Relaxed structures: CrNbN2

In CrNbN2, every Nb atom was replaced by Ti, Ta or W. Each began in the structure of CrNbN2, and the atoms and the lattice relaxed within its symmetry.

CrTiN2 (R-3m), spin-polarized, relaxed in PBEsol:
{"group": "R-3m", "cell": {"a": 2.978, "c": 13.815}, "sites": [["Cr", "3b", 0, 0, 0.5], ["N", "6c", 0, 0, 0.2473], ["Ti", "3a", 0, 0, 0]]}

CrWN2 (R-3m), spin-polarized, not the ground state, unstable to distortion according to a learned potential, relaxed in PBEsol:
{"group": "R-3m", "cell": {"a": 2.912, "c": 15.233}, "sites": [["Cr", "3a", 0, 0, 0], ["N", "6c", 0, 0, 0.2565], ["W", "3b", 0, 0, 0.5]]}

CrWN2 (R-3m), held on the lattice of CrNbN2, spin-polarized, relaxed in PBEsol:
{"group": "R-3m", "cell": {"a": 3.037, "c": 14.178}, "sites": [["Cr", "3a", 0, 0, 0], ["N", "6c", 0, 0, 0.2557], ["W", "3b", 0, 0, 0.5]]}
